Relaxed structures: RbVBr3

The outermost plane of Rb on both faces of a (10-10) film of RbVBr3 was replaced by Na, K or Cs. The film has 20 atoms in its cell. They relaxed, at the in-plane lattice that an earlier step gave it.

A (10-10) film of RbVBr3, about 13 Å thick, spin-polarized, relaxed in PBEsol (VASP):
20
Lattice="6.3686 0 0 0 7.3022 0 0 0 23.5493" pbc="T T F"
Br 4.776 3.651 6.538
Rb 4.776 0 6.881
Br 1.592 1.856 7.556
Br 1.592 5.446 7.556
V 0.006 3.651 8.567
V 3.179 3.651 8.567
Br 4.776 1.9 9.663
Br 4.776 5.402 9.663
Br 1.592 3.651 10.63
Rb 1.592 0 10.692
Br 4.776 0 12.919
Rb 4.776 3.651 12.857
Br 1.592 1.751 13.886
Br 1.592 5.551 13.886
V 3.19 0 14.982
V 6.363 0 14.982
Br 4.776 1.795 15.994
Br 4.776 5.507 15.994
Rb 1.592 3.651 16.668
Br 1.592 0 17.011

A (10-10) film of RbVBr3, about 13 Å thick, with Na for the outermost Rb, spin-polarized, relaxed in PBEsol (VASP):
20
Lattice="6.3686 0 0 0 7.3022 0 0 0 23.4584" pbc="T T F"
Br 4.776 3.651 6.505
Na 4.776 0 7.367
Br 1.592 1.844 7.517
Br 1.592 5.458 7.517
V 0.014 3.651 8.498
V 3.17 3.651 8.498
Br 4.776 1.879 9.581
Br 4.776 5.423 9.581
Rb 1.592 0 10.648
Br 1.592 3.651 10.59
Rb 4.776 3.651 12.81
Br 4.776 0 12.869
Br 1.592 1.772 13.877
Br 1.592 5.53 13.877
V 3.199 0 14.96
V 6.354 0 14.96
Br 4.776 1.807 15.942
Br 4.776 5.495 15.942
Na 1.592 3.651 16.092
Br 1.592 0 16.953

A (10-10) film of RbVBr3, about 13 Å thick, with K for the outermost Rb, spin-polarized, relaxed in PBEsol (VASP):
20
Lattice="6.3686 0 0 0 7.3022 0 0 0 23.4584" pbc="T T F"
Br 4.776 3.651 6.497
K 4.776 0 6.982
Br 1.592 1.851 7.511
Br 1.592 5.451 7.511
V 0.008 3.651 8.516
V 3.176 3.651 8.516
Br 4.776 1.896 9.609
Br 4.776 5.407 9.609
Rb 1.592 0 10.647
Br 1.592 3.651 10.586
Rb 4.776 3.651 12.812
Br 4.776 0 12.872
Br 1.592 1.756 13.849
Br 1.592 5.547 13.849
V 3.192 0 14.942
V 6.36 0 14.942
Br 4.776 1.8 15.947
Br 4.776 5.502 15.947
K 1.592 3.651 16.476
Br 1.592 0 16.962

A (10-10) film of RbVBr3, about 13 Å thick, with Cs for the outermost Rb, spin-polarized, relaxed in PBEsol (VASP):
20
Lattice="6.3686 0 0 0 7.3022 0 0 0 23.4584" pbc="T T F"
Br 4.776 3.651 6.489
Cs 4.776 0 6.662
Br 1.592 1.862 7.513
Br 1.592 5.44 7.513
V 0.003 3.651 8.528
V 3.182 3.651 8.528
Br 4.776 1.903 9.624
Br 4.776 5.4 9.624
Rb 1.592 0 10.643
Br 1.592 3.651 10.585
Rb 4.776 3.651 12.816
Br 4.776 0 12.873
Br 1.592 1.749 13.834
Br 1.592 5.554 13.834
V 3.187 0 14.931
V 6.366 0 14.931
Br 4.776 1.789 15.945
Br 4.776 5.514 15.945
Cs 1.592 3.651 16.796
Br 1.592 0 16.969
